YbMg2SbAs (P3m1)

This crystal was built from YbMg2SbBi (P3m1; itself made from YbMg2Bi2 by substitution) by replacing Bi by As.

Structure relaxed by PBEsol in the program VASP. Also run on that structure: the hybrid HSE06+D3(BJ) (VASP). Relaxed separately: the machine-learned potential MACE-MPA-0.

Computing times, on virtual CPUs of a shared server
Method | k-points | One run
PBEsol (VASP) | 6×6×4 | 44 s on 1 CPU
r2SCAN+rVV10 (VASP) | 6×6×4 | 3 min on 2 CPUs
HSE06+D3(BJ) (VASP) | 4×4×2 | 5.3 min on 2 CPUs
MACE-MPA-0 | n/a | 1.4 s on 1 CPU
One run is the wall time to compute the 5-atom cell from scratch, at fixed geometry with those k-points, plus any analysis of its bands, orbitals and charges, which differs between methods.

PBEsol: The 4f electrons are frozen in the core as in Yb2+, so there are no 4f levels or moments. HSE06+D3(BJ): The 4f electrons are frozen in the core as in Yb2+, so there are no 4f levels or moments. PBEsol (VASP): With the Yb_2 pseudopotential, volumes can be far from those in all-electron runs with the same functional: YbO's is 5% smaller and YbF2's over 10% smaller, while YbS's is 4% larger.

Trigonal, P3m1 (No. 156), with a = 4.474 Å, c = 7.193 Å
Mg 1c (2/3, 1/3, 0.356), 1b (1/3, 2/3, 0.621)
Sb 1c (2/3, 1/3, 0.764)
Yb 1a (0, 0, 0.015)
As 1b (1/3, 2/3, 0.244)

Property | Method and value
Band gap (eV) | PBEsol gives 0.82, HSE06+D3(BJ) gives 1.46
Formation energy (eV/atom) | PBEsol gives −0.822, MACE-MPA-0 gives −0.792
Volume per atom (Å³) | PBEsol gives 24.93, MACE-MPA-0 gives 26.20
Bulk modulus (GPa) | PBEsol gives 50, MACE-MPA-0 gives 43
Harmonic-mean electron mass (m_e) | PBEsol gives 0.285
Harmonic-mean hole mass (m_e) | PBEsol gives 0.21

In PBEsol the valence edge is mainly As p and Sb p. In ABINIT, PBEsol gives a band gap of 0.00 eV. All-electron LDA (VWN) in the program FLEUR disagrees on the band gap, giving 0.00 eV.

At 0 K, PBEsol finds no imaginary vibration at the zone centre.